Relaxed structures: Mg3ZnO4

The Mg and Zn atoms of Mg3ZnO4 were arranged in different patterns on the sites that they share. All patterns used one cell of 16 atoms with 8 of these sites, and the atoms and the lattice relaxed.

Mg3ZnO4 (C2/m), C2/m order with 42% unlike pairs, relaxed in PBEsol (VASP):
{"group": "C2/m", "cell": {"a": 9.904, "b": 2.991, "c": 5.174, "beta": 100.06}, "sites": [["Mg", "2c", 0, 0, 0.5], ["Mg", "4i", 0.2476, 0, 0.2485], ["O", "4i", 0.1259, 0.5, 0.3794], ["O", "4i", 0.1281, 0, 0.872], ["Zn", "2b", 0, 0.5, 0]]}

Mg3ZnO4 (C2/m), C2/m order with 46% unlike pairs, relaxed in PBEsol (VASP):
{"group": "C2/m", "cell": {"a": 10.353, "b": 5.975, "c": 5.178, "beta": 109.44}, "sites": [["Mg", "4i", 0.126, 0.5, 0.2547], ["Mg", "8j", 0.1249, 0.2494, 0.7499], ["O", "2c", 0, 0, 0.5], ["O", "2d", 0, 0.5, 0.5], ["O", "4f", 0.25, 0.25, 0.5], ["O", "4g", 0, 0.256, 0], ["O", "4i", 0.2486, 0.5, 0.0049], ["Zn", "4i", 0.1244, 0, 0.2448]]}

Mg3ZnO4 (C2/c), relaxed in PBEsol (VASP):
{"group": "C2/c", "cell": {"a": 10.343, "b": 5.977, "c": 5.18, "beta": 109.5}, "sites": [["Mg", "4e", 0, 0.1258, 0.25], ["Mg", "8f", 0.2489, 0.3751, 0.2453], ["O", "8f", 0.1266, 0.1216, 0.0039], ["O", "8f", 0.1274, 0.3721, 0.4989], ["Zn", "4e", 0, 0.3743, 0.75]]}
